Relaxed structures: LiAgPb2Cl6

One point defect at a time was put into LiAgPb2Cl6: Cl vacancy (site 1 of 2); Ag-on-Pb antisite (site 1 of 2); O interstitial. The perfect cell has 40 atoms. Its lattice was held, and the atoms relaxed.

A neutral Cl vacancy (site 1 of 2) in LiAgPb2Cl6 (R3), 40-atom cell, spin-polarized, relaxed in r2SCAN:
39
Lattice="0 -8.1851 -6.0897 7.0885 4.0925 -6.0897 7.0885 -4.0925 6.0897" pbc="T T T"
Li 7.06 -4.052 -12.051
Ag 3.58 -6.133 -8.968
Ag 10.648 -6.036 -8.964
Ag 7.026 -0.074 -8.982
Cl 8.721 -1.863 -7.997
Cl 4.216 -3.833 -7.711
Cl 8.465 -6.594 -7.554
Pb 7.026 -4.272 -6.567
Li 3.72 -1.972 -6.003
Cl 9.354 -3.783 -5.025
Cl 5.878 -2.111 -4.901
Cl 9.843 0.043 -4.909
Cl 13.371 -6.046 -4.827
Cl 2.198 -3.605 -4.765
Cl 2.182 -8.551 -4.727
Cl 9.126 -8.648 -4.73
Cl 5.632 2.462 -4.724
Pb 10.546 -6.157 -3.772
Pb 3.565 -5.997 -3.819
Ag 6.613 -4.611 -3.691
Pb 7.197 0.1 -3.627
Cl 8.295 -5.853 -2.093
Cl 4.601 -7.875 -1.906
Cl 7.96 -1.961 -1.859
Cl 11.677 -4.445 -1.822
Cl 4.755 -4.347 -1.832
Cl 12.122 0.259 -1.719
Cl 8.371 -10.726 -1.621
Cl 0.715 -1.961 -1.628
Cl 5.192 0.385 -1.493
Pb 7.188 -8.15 -0.604
Pb 3.494 -1.972 -0.592
Pb 10.591 -2.02 -0.561
Li 3.589 -6.132 -0.106
Li 7.191 -0.462 -0.139
Cl 5.774 -6.45 1.188
Cl 5.695 -1.817 1.233
Cl 9.863 -4.083 1.276
Pb 7.106 -4.146 2.446

A neutral Cl vacancy (site 1 of 2) in LiAgPb2Cl6 (R3), 40-atom cell, spin-polarized, relaxed in PBEsol:
39
Lattice="0 -8.0774 -6.0379 6.9952 4.0387 -6.0379 6.9952 -4.0387 6.0379" pbc="T T T"
Li 6.978 -4.005 -12.002
Ag 3.541 -6.034 -8.911
Ag 10.49 -5.985 -8.933
Ag 6.958 -0.068 -8.925
Cl 8.545 -1.855 -7.89
Cl 4.183 -3.787 -7.655
Cl 8.331 -6.464 -7.518
Pb 6.958 -4.144 -6.536
Li 3.673 -1.971 -5.938
Cl 9.217 -3.711 -4.944
Cl 13.207 -5.977 -4.79
Cl 9.717 0.067 -4.834
Cl 9.065 -8.493 -4.703
Cl 2.171 -8.419 -4.71
Cl 2.176 -3.597 -4.734
Cl 5.765 -2.172 -4.742
Cl 5.582 2.42 -4.677
Pb 3.568 -5.942 -3.79
Pb 10.429 -6.049 -3.74
Ag 6.41 -4.635 -3.697
Pb 7.091 0.094 -3.589
Cl 8.127 -5.78 -2.151
Cl 4.489 -7.823 -1.859
Cl 7.873 -1.913 -1.803
Cl 8.264 -10.555 -1.651
Cl 11.582 -4.412 -1.749
Cl 4.686 -4.341 -1.73
Cl 11.958 0.272 -1.706
Cl 0.721 -1.924 -1.642
Cl 5.098 0.393 -1.497
Pb 7.077 -8.049 -0.613
Pb 10.476 -1.994 -0.564
Pb 3.468 -1.938 -0.597
Li 3.533 -6.047 -0.12
Li 7.121 -0.381 -0.137
Cl 5.693 -6.398 1.22
Cl 5.634 -1.745 1.233
Cl 9.729 -4.029 1.275
Pb 7.005 -4.079 2.393

A neutral Ag-on-Pb antisite (site 1 of 2) in LiAgPb2Cl6 (R3), 40-atom cell, spin-polarized, relaxed in r2SCAN:
{"group": "R3", "cell": {"a": 14.177, "c": 18.269}, "sites": [["Ag", "3a", 0, 0, 0.2023], ["Ag", "3a", 0, 0, 0.4986], ["Ag", "9b", 0.1682, 0.8274, 0.8328], ["Cl", "9b", 0.007, 0.311, 0.2674], ["Cl", "9b", 0.0323, 0.6836, 0.4264], ["Cl", "9b", 0.0358, 0.1817, 0.4306], ["Cl", "9b", 0.0384, 0.8624, 0.9288], ["Cl", "9b", 0.1426, 0.4713, 0.433], ["Cl", "9b", 0.1567, 0.0224, 0.0934], ["Cl", "9b", 0.1617, 0.679, 0.929], ["Cl", "9b", 0.1656, 0.14, 0.6004], ["Li", "3a", 0, 0, 0.0089], ["Li", "9b", 0.0123, 0.516, 0.9937], ["Pb", "3a", 0, 0, 0.7021], ["Pb", "9b", 0.1598, 0.3344, 0.0351], ["Pb", "9b", 0.1671, 0.3352, 0.5375]]}

A neutral Ag-on-Pb antisite (site 1 of 2) in LiAgPb2Cl6 (R3), 40-atom cell, spin-polarized, relaxed in PBEsol:
{"group": "R3", "cell": {"a": 13.99, "c": 18.114}, "sites": [["Ag", "3a", 0, 0, 0.1997], ["Ag", "3a", 0, 0, 0.499], ["Ag", "9b", 0.1676, 0.8281, 0.8333], ["Cl", "9b", 0.0069, 0.3131, 0.2674], ["Cl", "9b", 0.0316, 0.6815, 0.4253], ["Cl", "9b", 0.0365, 0.8614, 0.9296], ["Cl", "9b", 0.0367, 0.1802, 0.4293], ["Cl", "9b", 0.1423, 0.4717, 0.4331], ["Cl", "9b", 0.1548, 0.0192, 0.0967], ["Cl", "9b", 0.1651, 0.6802, 0.9276], ["Cl", "9b", 0.1656, 0.1391, 0.5994], ["Li", "3a", 0, 0, 0.0104], ["Li", "9b", 0.013, 0.5158, 0.9945], ["Pb", "3a", 0, 0, 0.7022], ["Pb", "9b", 0.1609, 0.3353, 0.0347], ["Pb", "9b", 0.1669, 0.8322, 0.5374]]}

A neutral O interstitial in LiAgPb2Cl6 (R3), 40-atom cell, relaxed in r2SCAN:
41
Lattice="0 -8.1851 -6.0897 7.0885 4.0925 -6.0897 7.0885 -4.0925 6.0897" pbc="T T T"
Ag 10.669 -6.022 -8.986
Ag 6.913 -0.024 -8.734
Cl 4.384 -3.931 -7.988
Cl 8.261 -6.547 -7.94
Cl 8.661 -1.701 -7.651
Pb 7.076 -4.066 -6.829
Li 0.11 -8.127 -5.948
O 2.313 -3.591 -5.543
Cl 9.228 -8.473 -4.969
Cl 6.124 -6.093 -5.037
Cl 9.287 -3.865 -4.995
Cl 5.7 -2.409 -4.97
Cl 2.332 -8.449 -4.771
Cl 5.674 2.422 -4.817
Cl 13.748 -6.042 -4.699
Cl 10.018 0.004 -4.72
Pb 10.736 -6.189 -3.953
Cl 2.035 -3.078 -3.965
Pb 7.157 -0.018 -3.875
Pb 3.5 -5.97 -3.728
Ag 7.104 -4.088 -3.146
Ag 3.607 1.959 -3.07
Cl 8.589 -6.033 -2.145
Cl 4.47 -7.803 -1.934
Cl 7.996 -1.886 -1.924
Cl 5.101 0.062 -1.909
Cl 11.638 -4.494 -1.817
Cl 8.455 -10.608 -1.738
Cl 4.879 -4.409 -1.726
Cl 12.213 0.485 -1.578
Cl 0.754 -1.836 -1.479
Pb 10.628 -1.923 -0.698
Pb 7.331 -8.145 -0.594
Pb 3.623 -2.089 -0.55
Li 10.573 -6.285 -0.229
Li 7.051 0.035 -0.109
Li 3.652 -6.151 0.012
Cl 9.693 -3.942 1.036
Cl 5.8 -6.49 1.247
Cl 5.819 -1.759 1.188
Pb 7.094 -4.084 2.455

A neutral O interstitial in LiAgPb2Cl6 (R3), 40-atom cell, relaxed in PBEsol:
41
Lattice="0 -8.0774 -6.0379 6.9952 4.0387 -6.0379 6.9952 -4.0387 6.0379" pbc="T T T"
Ag 6.83 -0.131 -8.66
Cl 8.211 -6.44 -7.88
Cl 4.285 -3.906 -7.872
Cl 8.56 -1.754 -7.643
Pb 6.983 -4.047 -6.753
Li 0.115 -7.989 -5.96
O 2.291 -3.588 -5.395
Cl 6.09 -6.04 -4.952
Cl 9.106 -8.353 -4.892
Cl 9.161 -3.812 -4.942
Cl 5.645 -2.377 -4.89
Cl 2.314 -8.314 -4.761
Cl 5.612 2.43 -4.764
Cl 13.494 -5.963 -4.693
Cl 9.847 0.022 -4.737
Pb 10.576 -6.097 -3.869
Cl 1.906 -2.987 -3.862
Pb 3.47 -5.855 -3.771
Pb 7.061 0.014 -3.844
Ag 7.016 -3.998 -3.112
Ag 3.546 1.939 -3.041
Ag 3.56 -9.962 -2.923
Cl 4.454 -7.709 -1.967
Cl 8.47 -5.871 -2.036
Cl 7.893 -1.837 -1.891
Cl 5.046 0.128 -1.859
Cl 11.521 -4.427 -1.751
Cl 8.319 -10.484 -1.732
Cl 4.811 -4.349 -1.741
Cl 12.03 0.448 -1.631
Cl 0.729 -1.853 -1.472
Pb 10.51 -1.887 -0.669
Pb 7.224 -8.028 -0.592
Pb 3.565 -2.042 -0.587
Li 10.429 -6.218 -0.162
Li 3.607 -6.071 -0.066
Li 6.98 -0.004 -0.138
Cl 9.62 -3.894 1.088
Cl 5.688 -6.412 1.207
Cl 5.743 -1.776 1.161
Pb 7.005 -4.074 2.396
